Computed properties of SrWAs3 (C2/m)

SrWAs3 was modelled from BaWN3 (C2/m) by replacing N by As, then replacing Ba by Sr.

Structure relaxed by r2SCAN in the program VASP. Also run on that structure: the hybrid HSE06 (VASP). Relaxed separately: PBEsol (GPAW) and the machine-learned potential PET-OMAD-S.

Computing times, on virtual CPUs of a shared AMD EPYC server
Method | k-points | One run
r2SCAN (VASP) | 8×8×5 | not given
r2SCAN (GPAW) | 8×8×5 | 11 min on 8 CPUs
PBEsol (GPAW) | 8×8×5 | 3.3 min on 8 CPUs
rMS-RPBEl (VASP) | 8×8×5 | not given
HSE06 (VASP) | 8×8×6 | not given
PET-OMAD-S | n/a | under 1 s on 1 CPU
One run is the wall time to compute the 10-atom cell from scratch, at fixed geometry with those k-points, plus any analysis of its bands, orbitals and charges, which differs between methods. HSE06 (VASP) takes its exact exchange from every second k-point along each axis.

HSE06 tends to make a metal's bands too wide and its moments too large, so a GGA is often nearer to measurement. The density of states is a broadened average over interpolated bands, and can be 20% or more from the value at the Fermi level itself.

The crystal is monoclinic, C2/m (No. 12), with a = 16.617 Å, b = 4.500 Å, c = 7.456 Å, β = 101.8°. Its sites are As 4i (0.7708, 0, 0.120), 4i (0.2969, 0, 0.476), 4i (0.4758, 0, 0.153); Sr 4i (0.1175, 0, 0.199); W 4i (0.3353, 0, 0.182).

Formation energy (eV/atom): r2SCAN gives −0.289, PBEsol gives −0.166, PET-OMAD-S gives −0.157
Volume per atom (Å³): r2SCAN gives 27.29, PBEsol gives 26.24, PET-OMAD-S gives 26.32
Bulk modulus (GPa): PET-OMAD-S gives 40
Density of states at E_F (states/eV per atom): r2SCAN gives 0.37, HSE06 gives 0.27, PBEsol gives 0.43

It has no band gap in r2SCAN, and the states at the Fermi level are mainly W d and As p. It has none in HSE06 either.

At 0 K, PET-OMAD-S finds no imaginary vibration in a supercell of 80 atoms.